Relaxed structures: Cs2RbKCd4P4

Biaxial strain was applied to Cs2RbKCd4P4 in the (010) plane. Positive strain is tensile. Indices refer to the conventional cell of the ordered crystal (C2/m). On the hexagonal axes of the simpler crystal in which Rb and K aren't told apart, (010) is of the type {11-20}. The atoms and the rest of the lattice relaxed, so that the only stress is the imposed one.

Cs2RbKCd4P4 (C2/m), relaxed in r2SCAN (VASP):
{"group": "C2/m", "cell": {"a": 23.188, "b": 4.422, "c": 7.66, "beta": 109.23}, "sites": [["Cd", "4i", 0.1173, 0.5, 0.2848], ["Cd", "4i", 0.1174, 0, 0.7843], ["Cs", "4i", 0.2499, 0, 0.2506], ["K", "2d", 0, 0.5, 0.5], ["P", "4i", 0.1166, 0, 0.4512], ["P", "4i", 0.1197, 0.5, 0.9529], ["Rb", "2a", 0, 0, 0]]}

Cs2RbKCd4P4 (C2/m), -2% biaxial strain in the (010) plane, relaxed in r2SCAN (VASP):
{"group": "C2/m", "cell": {"a": 22.724, "b": 4.466, "c": 7.506, "beta": 109.23}, "sites": [["Cd", "4i", 0.1169, 0, 0.7844], ["Cd", "4i", 0.1171, 0.5, 0.2838], ["Cs", "4i", 0.2499, 0.5, 0.7507], ["K", "2a", 0, 0, 0], ["P", "4i", 0.1168, 0.5, 0.9482], ["P", "4i", 0.119, 0, 0.449], ["Rb", "2d", 0, 0.5, 0.5]]}

Cs2RbKCd4P4 (C2/m), -2% biaxial strain in the (010) plane, relaxed in PBEsol (VASP):
{"group": "C2/m", "cell": {"a": 22.436, "b": 4.429, "c": 7.439, "beta": 109.32}, "sites": [["Cd", "4i", 0.1177, 0, 0.7851], ["Cd", "4i", 0.1178, 0.5, 0.2845], ["Cs", "4i", 0.2499, 0.5, 0.7505], ["K", "2a", 0, 0, 0], ["P", "4i", 0.1178, 0.5, 0.9488], ["P", "4i", 0.1199, 0, 0.4497], ["Rb", "2d", 0, 0.5, 0.5]]}

Cs2RbKCd4P4 (C2/m), -1% biaxial strain in the (010) plane, relaxed in r2SCAN (VASP):
{"group": "C2/m", "cell": {"a": 22.956, "b": 4.444, "c": 7.583, "beta": 109.23}, "sites": [["Cd", "4i", 0.1171, 0, 0.7845], ["Cd", "4i", 0.1173, 0.5, 0.284], ["Cs", "4i", 0.2499, 0.5, 0.7507], ["K", "2a", 0, 0, 0], ["P", "4i", 0.1167, 0.5, 0.9497], ["P", "4i", 0.1194, 0, 0.451], ["Rb", "2d", 0, 0.5, 0.5]]}

Cs2RbKCd4P4 (C2/m), -1% biaxial strain in the (010) plane, relaxed in PBEsol (VASP):
{"group": "C2/m", "cell": {"a": 22.664, "b": 4.406, "c": 7.515, "beta": 109.32}, "sites": [["Cd", "4i", 0.1179, 0, 0.785], ["Cd", "4i", 0.118, 0.5, 0.2844], ["Cs", "4i", 0.2499, 0.5, 0.7505], ["K", "2a", 0, 0, 0], ["P", "4i", 0.1177, 0.5, 0.9501], ["P", "4i", 0.1203, 0, 0.4516], ["Rb", "2d", 0, 0.5, 0.5]]}

Cs2RbKCd4P4 (C2/m), +1% biaxial strain in the (010) plane, relaxed in r2SCAN (VASP):
{"group": "C2/m", "cell": {"a": 23.42, "b": 4.402, "c": 7.736, "beta": 109.23}, "sites": [["Cd", "4i", 0.1174, 0.5, 0.2853], ["Cd", "4i", 0.1175, 0, 0.7848], ["Cs", "4i", 0.25, 0, 0.2505], ["K", "2d", 0, 0.5, 0.5], ["P", "4i", 0.1166, 0, 0.4529], ["P", "4i", 0.12, 0.5, 0.9551], ["Rb", "2a", 0, 0, 0]]}

Cs2RbKCd4P4 (C2/m), +1% biaxial strain in the (010) plane, relaxed in PBEsol (VASP):
{"group": "C2/m", "cell": {"a": 23.122, "b": 4.363, "c": 7.667, "beta": 109.32}, "sites": [["Cd", "4i", 0.1182, 0.5, 0.2859], ["Cd", "4i", 0.1182, 0, 0.7852], ["Cs", "4i", 0.2499, 0, 0.2503], ["K", "2d", 0, 0.5, 0.5], ["P", "4i", 0.1176, 0, 0.4536], ["P", "4i", 0.1209, 0.5, 0.9559], ["Rb", "2a", 0, 0, 0]]}

Cs2RbKCd4P4 (C2/m), +2% biaxial strain in the (010) plane, relaxed in r2SCAN (VASP):
{"group": "C2/m", "cell": {"a": 23.652, "b": 4.382, "c": 7.813, "beta": 109.23}, "sites": [["Cd", "4i", 0.1176, 0, 0.7861], ["Cd", "4i", 0.1177, 0.5, 0.2855], ["Cs", "4i", 0.25, 0, 0.2496], ["K", "2a", 0, 0, 0], ["P", "4i", 0.1166, 0.5, 0.9547], ["P", "4i", 0.1203, 0, 0.4573], ["Rb", "2d", 0, 0.5, 0.5]]}

Cs2RbKCd4P4 (C2/m), +2% biaxial strain in the (010) plane, relaxed in PBEsol (VASP):
{"group": "C2/m", "cell": {"a": 23.351, "b": 4.343, "c": 7.743, "beta": 109.32}, "sites": [["Cd", "4i", 0.1183, 0, 0.7868], ["Cd", "4i", 0.1184, 0.5, 0.2863], ["Cs", "4i", 0.25, 0.5, 0.7503], ["K", "2a", 0, 0, 0], ["P", "4i", 0.1175, 0.5, 0.9558], ["P", "4i", 0.1212, 0, 0.4585], ["Rb", "2d", 0, 0.5, 0.5]]}

Cs2RbKCd4P4 (C2/m), +2% biaxial strain in the (010) plane, other dimensions held, relaxed in r2SCAN (VASP):
{"group": "C2/m", "cell": {"a": 23.652, "b": 4.422, "c": 7.813, "beta": 109.23}, "sites": [["Cd", "4i", 0.1175, 0, 0.7858], ["Cd", "4i", 0.1177, 0.5, 0.2852], ["Cs", "4i", 0.2499, 0.5, 0.7502], ["K", "2a", 0, 0, 0], ["P", "4i", 0.1168, 0.5, 0.9538], ["P", "4i", 0.12, 0, 0.4558], ["Rb", "2d", 0, 0.5, 0.5]]}

Cs2RbKCd4P4 (C2/m), +2% biaxial strain in the (010) plane, other dimensions held, relaxed in PBEsol (VASP):
{"group": "C2/m", "cell": {"a": 23.351, "b": 4.384, "c": 7.743, "beta": 109.32}, "sites": [["Cd", "4i", 0.1183, 0, 0.7864], ["Cd", "4i", 0.1184, 0.5, 0.2858], ["Cs", "4i", 0.2499, 0.5, 0.75], ["K", "2a", 0, 0, 0], ["P", "4i", 0.1179, 0.5, 0.9547], ["P", "4i", 0.1209, 0, 0.4567], ["Rb", "2d", 0, 0.5, 0.5]]}
